Relaxed structures: MgPb3O4

Biaxial strain was applied to MgPb3O4 in the (001) plane. Positive strain is tensile. Indices refer to the conventional cell of the ordered crystal (I4mm). The atoms and the rest of the lattice relaxed, so that the only stress is the imposed one.

MgPb3O4 (I4mm), +0.75% biaxial strain in the (001) plane, relaxed in rev-vdW-DF2 (VASP):
{"group": "I4mm", "cell": {"a": 5.736, "c": 9.482}, "sites": [["Mg", "2a", 0, 0, 0.2009], ["O", "8c", 0.2449, 0.2449, 0.2383], ["Pb", "2a", 0, 0, 0.6195], ["Pb", "4b", 0, 0.5, 0.3631]]}

MgPb3O4 (I4mm), +1.5% biaxial strain in the (001) plane, relaxed in rev-vdW-DF2 (VASP):
{"group": "I4mm", "cell": {"a": 5.778, "c": 9.345}, "sites": [["Mg", "2a", 0, 0, 0.2018], ["O", "8c", 0.2444, 0.2444, 0.238], ["Pb", "2a", 0, 0, 0.6194], ["Pb", "4b", 0, 0.5, 0.3634]]}

MgPb3O4 (I4mm), +2.25% biaxial strain in the (001) plane, relaxed in rev-vdW-DF2 (VASP) (doubtful):
{"group": "I4mm", "cell": {"a": 5.821, "c": 9.206}, "sites": [["Mg", "2a", 0, 0, 0.2025], ["O", "8c", 0.2438, 0.2438, 0.2377], ["Pb", "2a", 0, 0, 0.6192], ["Pb", "4b", 0, 0.5, 0.3637]]}

MgPb3O4 (I4mm), +2.25% biaxial strain in the (001) plane, other dimensions held, relaxed in rev-vdW-DF2 (VASP):
{"group": "I4mm", "cell": {"a": 5.821, "c": 9.616}, "sites": [["Mg", "2a", 0, 0, 0.2041], ["O", "8c", 0.2439, 0.2439, 0.2385], ["Pb", "2a", 0, 0, 0.6238], ["Pb", "4b", 0, 0.5, 0.3591]]}
